Sn3GeS2Se6 (P-3m1)

The starting structure is that of SnSe2 (P-3m1), with 1/4 of the Sn replaced by Ge and 1/4 of the Se replaced by S in one ordered arrangement.

Method
Structure relaxed by PBE+D3(BJ) in the program VASP. Also run on that structure: the hybrid PBE0@PBE (GPAW). Relaxed separately: the machine-learned potential PET-OMat-S+D3(BJ).

Computing times, on virtual CPUs of a shared server
Method | k-points | One run
PBE+D3(BJ) (VASP) | 8×8×1 | not given
PBE0@PBE (GPAW) | 4×4×1 | 2.1 min on 4 CPUs
PET-OMat-S+D3(BJ) | n/a | under 1 s on 1 CPU
One run is the wall time to compute the 12-atom cell from scratch, at fixed geometry with those k-points, plus any analysis of its bands, orbitals and charges, which differs between methods.

The PBE0@PBE k-mesh misses a band edge, which was reached by a step of 0.16 eV along the PBE+D3(BJ) bands. The formation energy's elemental references include the S8 molecule.

Structure
{"space_group": "P-3m1 (No. 164)", "abc_angstrom": [3.742, 3.742, 23.691], "angles": [90, 90, 120], "sites": [["S", "2d", 0.6667, 0.3333, 0.4386], ["Ge", "1a", 0, 0, 0], ["Se", "2d", 0.3333, 0.6667, 0.0622], ["Se", "2d", 0.6667, 0.3333, 0.181], ["Se", "2d", 0.3333, 0.6667, 0.3183], ["Sn", "2c", 0, 0, 0.2498], ["Sn", "1b", 0, 0, 0.5]]}

Ge has 6 Se at 2.61 Å.

Properties
Band gap (eV): PBE+D3(BJ) gives 0.09, PBE0@PBE gives 1.24
Formation energy (eV/atom): PBE+D3(BJ) gives −0.338, PET-OMat-S+D3(BJ) gives −0.351
Volume per atom (Å³): PBE+D3(BJ) gives 23.94, PET-OMat-S+D3(BJ) gives 23.98
Bulk modulus (GPa): PET-OMat-S+D3(BJ) gives 29

Stability
At 0 K, PET-OMat-S+D3(BJ) finds no imaginary vibration in a supercell of 48 atoms.